Relaxed structures: Li2SO4

In Li2SO4, every S atom was replaced by Se or Te. Each began in the structure of Li2SO4, and the atoms and the lattice relaxed within its symmetry.

Li2SO4 (Cmcm), relaxed in PBEsol (VASP):
{"group": "Cmcm", "cell": {"a": 5.469, "b": 8.135, "c": 6.103}, "sites": [["Li", "4b", 0, 0.5, 0], ["Li", "4c", 0, 0.173, 0.75], ["O", "8f", 0, 0.2521, 0.053], ["O", "8g", 0.2194, 0.0368, 0.25], ["S", "4c", 0, 0.147, 0.25]]}

Li2SeO4 (Cmcm), held on the lattice of Li2SO4, relaxed in PBEsol (VASP):
{"group": "Cmcm", "cell": {"a": 5.468, "b": 8.136, "c": 6.103}, "sites": [["Li", "4b", 0, 0.5, 0], ["Li", "4c", 0, 0.1738, 0.75], ["O", "8f", 0, 0.2627, 0.0308], ["O", "8g", 0.2384, 0.0179, 0.25], ["Se", "4c", 0, 0.1457, 0.25]]}
